Relaxed structures: ZrTe2

A uniaxial stress strained a sheet of ZrTe2 along a shortest lattice vector. Positive strain is tensile. The atoms and the rest of the lattice relaxed, so that the only stress is the imposed one.

A sheet of ZrTe2, relaxed in PBE (GPAW):
3
Lattice="3.9575 0 0 -1.9788 3.4273 0 0 0 16.6438" pbc="T T F"
Te 0 2.285 6.518
Zr 0 0 8.322
Te 1.979 1.142 10.126

A sheet of ZrTe2, -0.5% uniaxial strain along a shortest lattice vector, relaxed in PBE (GPAW):
3
Lattice="3.9389 0 0 -1.9694 3.4298 0 0 0 16.6438" pbc="T T F"
Te 0 2.283 6.514
Zr 0 0 8.322
Te 1.969 1.147 10.13

A sheet of ZrTe2, +0.5% uniaxial strain along a shortest lattice vector, relaxed in PBE (GPAW):
3
Lattice="3.9785 0 0 -1.9892 3.4247 0 0 0 16.6438" pbc="T T F"
Te 0 2.287 6.523
Zr 0 0 8.322
Te 1.989 1.137 10.121

A sheet of ZrTe2, +1% uniaxial strain along a shortest lattice vector, relaxed in PBE (GPAW):
3
Lattice="3.9983 0 0 -1.9991 3.4223 0 0 0 16.6438" pbc="T T F"
Te 0 2.29 6.528
Zr 0 0 8.322
Te 1.999 1.133 10.116

A sheet of ZrTe2, +1% uniaxial strain along a shortest lattice vector, other dimensions held, relaxed in PBE (GPAW):
3
Lattice="3.9983 0 0 -1.9991 3.4283 0 0 0 16.6438" pbc="T T F"
Te 0 2.292 6.529
Zr 0 0 8.322
Te 1.999 1.136 10.114
